Relaxed structures: ZrTeHI

In a sheet of ZrTeHI, one Te atom in 9 was replaced by Se or Sb. All runs used one cell of 36 atoms, in which the atoms and the in-plane lattice relaxed.

A sheet of ZrTeHI, relaxed in r2SCAN:
36
Lattice="11.3658 0 0 -5.6829 9.8431 0 0 0 17.0767" pbc="T T F"
Te 0 2.187 6.529
Te 3.789 2.187 6.529
Te 7.577 2.187 6.529
Te -1.894 5.468 6.529
Te 1.894 5.468 6.529
Te 5.683 5.468 6.529
Te -3.789 8.749 6.529
Te 0 8.749 6.529
Te 3.789 8.749 6.529
Zr 0 0 8.45
Zr 3.789 0 8.45
Zr 7.577 0 8.45
H 1.894 1.094 8.52
H 5.683 1.094 8.52
H 9.471 1.094 8.52
Zr -1.894 3.281 8.45
Zr 1.894 3.281 8.45
Zr 5.683 3.281 8.45
H 0 4.375 8.52
H 3.789 4.375 8.52
H 7.577 4.375 8.52
Zr -3.789 6.562 8.45
Zr 0 6.562 8.45
Zr 3.789 6.562 8.45
H -1.894 7.656 8.52
H 1.894 7.656 8.52
H 5.683 7.656 8.52
I 0 2.187 10.554
I 3.789 2.187 10.554
I 7.577 2.187 10.554
I -1.894 5.468 10.554
I 1.894 5.468 10.554
I 5.683 5.468 10.554
I -3.789 8.749 10.554
I 0 8.749 10.554
I 3.789 8.749 10.554

A sheet of ZrTeHI, relaxed in PBEsol:
36
Lattice="11.161 0 0 -5.5805 9.6657 0 0 0 17.0767" pbc="T T F"
Te 0 2.148 6.539
Te 3.72 2.148 6.539
Te 7.441 2.148 6.539
Te -1.86 5.37 6.539
Te 1.86 5.37 6.539
Te 5.58 5.37 6.539
Te -3.72 8.592 6.539
Te 0 8.592 6.539
Te 3.72 8.592 6.539
Zr 0 0 8.469
Zr 3.72 0 8.469
Zr 7.441 0 8.469
H 1.86 1.074 8.512
H 5.581 1.074 8.512
H 9.301 1.074 8.512
Zr -1.86 3.222 8.469
Zr 1.86 3.222 8.469
Zr 5.581 3.222 8.469
H 0 4.296 8.512
H 3.72 4.296 8.512
H 7.441 4.296 8.512
Zr -3.72 6.444 8.469
Zr 0 6.444 8.469
Zr 3.72 6.444 8.469
H -1.86 7.518 8.512
H 1.86 7.518 8.512
H 5.581 7.518 8.512
I 0 2.148 10.533
I 3.72 2.148 10.533
I 7.441 2.148 10.533
I -1.86 5.37 10.533
I 1.86 5.37 10.533
I 5.58 5.37 10.533
I -3.72 8.592 10.533
I 0 8.592 10.533
I 3.72 8.592 10.533

A sheet of ZrTeHI, relaxed in r2SCAN+rVV10:
36
Lattice="11.3067 0 0 -5.6534 9.7919 0 0 0 17.0767" pbc="T T F"
Te 0 2.176 6.528
Te 3.769 2.176 6.528
Te 7.538 2.176 6.528
Te -1.884 5.44 6.528
Te 1.884 5.44 6.528
Te 5.653 5.44 6.528
Te -3.769 8.704 6.528
Te 0 8.704 6.528
Te 3.769 8.704 6.528
Zr 0 0 8.452
Zr 3.769 0 8.452
Zr 7.538 0 8.452
H 1.884 1.088 8.521
H 5.653 1.088 8.521
H 9.422 1.088 8.521
Zr -1.884 3.264 8.452
Zr 1.884 3.264 8.452
Zr 5.653 3.264 8.452
H 0 4.352 8.521
H 3.769 4.352 8.521
H 7.538 4.352 8.521
Zr -3.769 6.528 8.452
Zr 0 6.528 8.452
Zr 3.769 6.528 8.452
H -1.884 7.616 8.521
H 1.884 7.616 8.521
H 5.653 7.616 8.521
I 0 2.176 10.552
I 3.769 2.176 10.552
I 7.538 2.176 10.552
I -1.884 5.44 10.552
I 1.884 5.44 10.552
I 5.653 5.44 10.552
I -3.769 8.704 10.552
I 0 8.704 10.552
I 3.769 8.704 10.552

A sheet of ZrTeHI, relaxed in HSE06:
36
Lattice="11.2874 0 0 -5.6437 9.7752 0 0 0 17.0767" pbc="T T F"
Te 0 2.172 6.541
Te 3.762 2.172 6.541
Te 7.525 2.172 6.541
Te -1.881 5.431 6.541
Te 1.881 5.431 6.541
Te 5.644 5.431 6.541
Te -3.762 8.689 6.541
Te 0 8.689 6.541
Te 3.762 8.689 6.541
Zr 0 0 8.453
Zr 3.762 0 8.453
Zr 7.525 0 8.453
H 1.881 1.086 8.521
H 5.644 1.086 8.521
H 9.406 1.086 8.521
Zr -1.881 3.258 8.453
Zr 1.881 3.258 8.453
Zr 5.644 3.258 8.453
H 0 4.345 8.521
H 3.762 4.345 8.521
H 7.525 4.345 8.521
Zr -3.762 6.517 8.453
Zr 0 6.517 8.453
Zr 3.762 6.517 8.453
H -1.881 7.603 8.521
H 1.881 7.603 8.521
H 5.644 7.603 8.521
I 0 2.172 10.538
I 3.762 2.172 10.538
I 7.525 2.172 10.538
I -1.881 5.431 10.538
I 1.881 5.431 10.538
I 5.644 5.431 10.538
I -3.762 8.689 10.538
I 0 8.689 10.538
I 3.762 8.689 10.538

Se substituting for Te in a sheet of ZrTeHI, 1 in 9, relaxed in r2SCAN:
36
Lattice="11.3382 0 0 -5.6691 9.8192 0 0 0 17.0767" pbc="T T F"
Te 3.757 2.185 6.517
Te 7.581 2.185 6.517
Te -1.882 5.434 6.517
Te 1.882 5.434 6.517
Te 5.669 5.455 6.502
Te -3.793 8.746 6.517
Te 0 8.728 6.512
Te 3.793 8.746 6.517
Se 0 2.182 6.802
Zr 0 0.035 8.448
Zr 3.778 0.001 8.437
Zr 7.56 0.001 8.437
Zr -1.859 3.255 8.448
Zr 1.859 3.255 8.448
Zr 5.669 3.28 8.432
Zr 0 6.545 8.437
Zr 3.785 6.543 8.432
Zr 7.553 6.543 8.432
H 1.899 1.086 8.545
H 5.669 1.096 8.503
H 9.439 1.086 8.545
H 0 4.375 8.545
H 3.791 4.371 8.506
H 7.547 4.371 8.506
H -1.894 7.635 8.503
H 1.894 7.635 8.503
H 5.669 7.623 8.506
I 3.78 2.186 10.542
I 7.558 2.186 10.542
I -1.894 5.454 10.542
I 1.894 5.454 10.542
I 5.669 5.455 10.546
I -3.782 8.725 10.542
I 0 8.728 10.541
I 3.782 8.725 10.542
I 0 2.182 10.601

Se substituting for Te in a sheet of ZrTeHI, 1 in 9, relaxed in PBEsol:
36
Lattice="11.1361 0 0 -5.568 9.6441 0 0 0 17.0767" pbc="T T F"
Te 3.694 2.146 6.527
Te 7.442 2.146 6.527
Te -1.849 5.341 6.527
Te 1.849 5.341 6.527
Te 5.568 5.358 6.516
Te -3.723 8.587 6.527
Te 0 8.573 6.523
Te 3.723 8.587 6.527
Se 0 2.143 6.801
Zr 0 0.03 8.465
Zr 3.711 0 8.458
Zr 7.425 0 8.458
H 1.868 1.065 8.54
H 5.568 1.074 8.497
H 9.268 1.065 8.54
Zr -1.83 3.2 8.465
Zr 1.83 3.2 8.465
Zr 5.568 3.219 8.451
H 0 4.3 8.54
H 3.715 4.288 8.496
H 7.421 4.288 8.496
Zr 0 6.429 8.458
Zr 3.716 6.427 8.451
Zr 7.421 6.427 8.451
H -1.858 7.5 8.497
H 1.858 7.5 8.497
H 5.568 7.498 8.496
I 3.714 2.147 10.523
I 7.423 2.147 10.523
I -1.86 5.357 10.523
I 1.86 5.357 10.523
I 5.568 5.358 10.522
I -3.715 8.569 10.523
I 0 8.573 10.522
I 3.715 8.569 10.523
I 0 2.143 10.573

Se substituting for Te in a sheet of ZrTeHI, 1 in 9, relaxed in r2SCAN+rVV10:
36
Lattice="11.28 0 0 -5.64 9.7687 0 0 0 17.0767" pbc="T T F"
Te 3.739 2.174 6.516
Te 7.541 2.174 6.516
Te -1.872 5.407 6.516
Te 1.872 5.407 6.516
Te 5.64 5.427 6.502
Te -3.773 8.7 6.516
Te 0 8.683 6.511
Te 3.773 8.7 6.516
Se 0 2.171 6.798
Zr 0 0.033 8.45
Zr 3.759 0.001 8.44
Zr 7.521 0.001 8.44
Zr -1.851 3.24 8.45
Zr 1.851 3.24 8.45
Zr 5.64 3.262 8.434
Zr 0 6.511 8.44
Zr 3.765 6.51 8.434
Zr 7.515 6.51 8.434
H 1.89 1.08 8.546
H 5.64 1.09 8.505
H 9.39 1.08 8.546
H 3.769 4.347 8.506
H 7.511 4.347 8.506
H 0 4.353 8.546
H -1.884 7.596 8.505
H 1.884 7.596 8.505
H 5.64 7.587 8.506
I 3.761 2.175 10.541
I 7.519 2.175 10.541
I -1.884 5.426 10.541
I 1.884 5.426 10.541
I 5.64 5.427 10.544
I -3.763 8.68 10.541
I 0 8.683 10.54
I 3.763 8.68 10.541
I 0 2.171 10.597

Se substituting for Te in a sheet of ZrTeHI, 1 in 9, relaxed in HSE06:
36
Lattice="11.2615 0 0 -5.6307 9.7527 0 0 0 17.0767" pbc="T T F"
Te 3.734 2.17 6.529
Te 7.527 2.17 6.529
Te -1.869 5.4 6.529
Te 1.869 5.4 6.529
Te 5.631 5.418 6.516
Te -3.766 8.685 6.529
Te 0 8.669 6.524
Te 3.766 8.685 6.529
Se 0 2.167 6.806
Zr 0 0.034 8.45
Zr 3.753 0 8.441
Zr 7.508 0 8.441
Zr -1.848 3.234 8.45
Zr 1.848 3.234 8.45
Zr 5.631 3.257 8.436
Zr 0 6.501 8.441
Zr 3.759 6.499 8.436
Zr 7.503 6.499 8.436
H 1.886 1.078 8.547
H 5.631 1.088 8.506
H 9.375 1.078 8.547
H 0 4.345 8.547
H 3.762 4.339 8.507
H 7.5 4.339 8.507
H -1.88 7.583 8.506
H 1.88 7.583 8.506
H 5.631 7.576 8.507
I 3.755 2.171 10.526
I 7.507 2.171 10.526
I -1.881 5.417 10.526
I 1.881 5.417 10.526
I 5.631 5.418 10.529
I -3.757 8.666 10.526
I 0 8.669 10.526
I 3.757 8.666 10.526
I 0 2.167 10.582

Sb substituting for Te in a sheet of ZrTeHI, 1 in 9, spin-polarized, relaxed in r2SCAN:
36
Lattice="11.3374 0 0 -5.6687 9.8185 0 0 0 17.0767" pbc="T T F"
Sb 0 2.182 6.389
Te 3.742 2.182 6.53
Te 7.595 2.182 6.53
Te -1.872 5.423 6.53
Te 1.872 5.423 6.53
Te 5.669 5.455 6.525
Te 0 8.728 6.534
Te -3.798 8.759 6.53
Te 3.798 8.759 6.53
Zr 3.774 0.003 8.448
Zr 7.564 0.003 8.448
Zr 5.669 3.276 8.447
Zr 0 6.539 8.448
Zr 3.782 6.544 8.447
Zr 7.555 6.544 8.447
Zr 0 0.02 8.485
H 1.85 1.114 8.518
H 5.669 1.104 8.503
H 9.487 1.114 8.518
Zr -1.873 3.263 8.485
Zr 1.873 3.263 8.485
H 0 4.318 8.518
H 3.784 4.366 8.527
H 7.554 4.366 8.527
H -1.901 7.63 8.503
H 1.901 7.63 8.503
H 5.669 7.632 8.527
I 0 8.728 10.54
I 0 2.182 10.605
I 3.786 2.178 10.561
I 7.552 2.178 10.561
I -1.89 5.462 10.561
I 1.89 5.462 10.561
I 5.669 5.455 10.554
I -3.773 8.724 10.561
I 3.773 8.724 10.561

Sb substituting for Te in a sheet of ZrTeHI, 1 in 9, spin-polarized, relaxed in PBEsol:
36
Lattice="11.113 0 0 -5.5565 9.6241 0 0 0 17.0767" pbc="T T F"
Sb 0 2.139 6.396
Te 3.679 2.139 6.527
Te 7.434 2.139 6.527
Te -1.84 5.324 6.527
Te 1.84 5.324 6.527
Te 5.557 5.347 6.533
Te -3.718 8.577 6.527
Te 0 8.555 6.538
Te 3.718 8.577 6.527
Zr 0 0.012 8.501
Zr 3.701 0.002 8.47
Zr 7.412 0.002 8.47
H 1.828 1.083 8.51
H 5.556 1.073 8.507
H 9.285 1.083 8.51
Zr -1.841 3.202 8.501
Zr 1.841 3.202 8.501
Zr 5.557 3.209 8.468
H 0 4.25 8.51
H 3.704 4.277 8.518
H 7.409 4.277 8.518
Zr 0 6.412 8.47
Zr 3.706 6.415 8.468
Zr 7.407 6.415 8.468
H -1.855 7.484 8.507
H 1.855 7.484 8.507
H 5.556 7.485 8.518
I 3.711 2.137 10.546
I 7.402 2.137 10.546
I 5.557 5.347 10.538
I -1.854 5.354 10.546
I 1.854 5.354 10.546
I -3.699 8.55 10.546
I 0 8.555 10.531
I 3.699 8.55 10.546
I 0 2.139 10.579

Sb substituting for Te in a sheet of ZrTeHI, 1 in 9, spin-polarized, relaxed in r2SCAN+rVV10:
36
Lattice="11.2732 0 0 -5.6366 9.7628 0 0 0 17.0767" pbc="T T F"
Sb 0 2.17 6.386
Te 3.725 2.17 6.524
Te 7.548 2.17 6.524
Te -1.863 5.395 6.524
Te 1.863 5.395 6.524
Te 5.637 5.424 6.523
Te -3.774 8.706 6.524
Te 0 8.678 6.53
Te 3.774 8.706 6.524
Zr 5.637 3.257 8.45
Zr 3.76 6.507 8.45
Zr 7.513 6.507 8.45
Zr 0 0.018 8.486
Zr 3.753 0.003 8.451
Zr 7.52 0.003 8.451
H 1.844 1.105 8.519
H 5.637 1.095 8.508
H 9.43 1.105 8.519
Zr -1.864 3.245 8.486
Zr 1.864 3.245 8.486
H 0 4.298 8.519
H 3.761 4.341 8.527
H 7.512 4.341 8.527
Zr 0 6.503 8.451
H -1.887 7.588 8.508
H 1.887 7.588 8.508
H 5.637 7.589 8.527
I 0 8.678 10.542
I 0 2.17 10.603
I 3.764 2.166 10.561
I 7.509 2.166 10.561
I -1.879 5.431 10.561
I 1.879 5.431 10.561
I 5.637 5.424 10.555
I -3.752 8.674 10.561
I 3.752 8.674 10.561
